Relaxed structures: ZrAu2

The outermost plane of Au on both faces of a (110) film of ZrAu2 was replaced by Pd, Ag or Cd. The film has 12 atoms in its cell. They relaxed, at the in-plane lattice that an earlier step gave it.

A (110) film of ZrAu2, about 10 Å thick, relaxed in PBEsol (Quantum ESPRESSO):
12
Lattice="5.0182 0 0 -2.5091 4.3715 0 0 0 20.5255" pbc="T T F"
Zr 2.509 0 6.527
Au 0 1.455 6.524
Au 2.509 2.917 6.524
Zr 0 0 8.956
Au 2.509 1.446 9.038
Au 0 2.925 9.038
Au 0 1.446 11.488
Au 2.509 2.925 11.488
Zr 2.509 0 11.569
Zr 0 0 13.999
Au 2.509 1.455 14.001
Au 0 2.917 14.001

A (110) film of ZrAu2, about 10 Å thick, with Pd for the outermost Au, relaxed in PBEsol (Quantum ESPRESSO):
12
Lattice="5.0182 0 0 -2.5091 4.3715 0 0 0 20.5195" pbc="T T F"
Zr 2.509 0 6.538
Pd 0 1.399 6.695
Pd 2.509 2.973 6.695
Zr 0 0 8.936
Au 2.509 1.436 9.008
Au 0 2.935 9.008
Au 0 1.436 11.512
Au 2.509 2.935 11.512
Zr 2.509 0 11.583
Pd 2.509 1.399 13.824
Pd 0 2.973 13.824
Zr 0 0 13.982

A (110) film of ZrAu2, about 10 Å thick, with Ag for the outermost Au, relaxed in PBEsol (Quantum ESPRESSO):
12
Lattice="5.0182 0 0 -2.5091 4.3715 0 0 0 20.5195" pbc="T T F"
Ag 0 1.461 6.482
Ag 2.509 2.91 6.482
Zr 2.509 0 6.574
Zr 0 0 9.001
Au 2.509 1.468 8.996
Au 0 2.903 8.996
Zr 2.509 0 11.519
Au 0 1.468 11.524
Au 2.509 2.903 11.524
Zr 0 0 13.945
Ag 2.509 1.461 14.038
Ag 0 2.91 14.038

A (110) film of ZrAu2, about 10 Å thick, with Cd for the outermost Au, relaxed in PBEsol (Quantum ESPRESSO):
12
Lattice="5.0182 0 0 -2.5091 4.3715 0 0 0 20.5195" pbc="T T F"
Cd 0 1.471 6.038
Cd 2.509 2.9 6.038
Zr 2.509 0 6.678
Zr 0 0 9.019
Au 2.509 1.511 8.988
Au 0 2.861 8.988
Zr 2.509 0 11.5
Au 0 1.511 11.532
Au 2.509 2.861 11.532
Zr 0 0 13.842
Cd 2.509 1.471 14.481
Cd 0 2.9 14.481
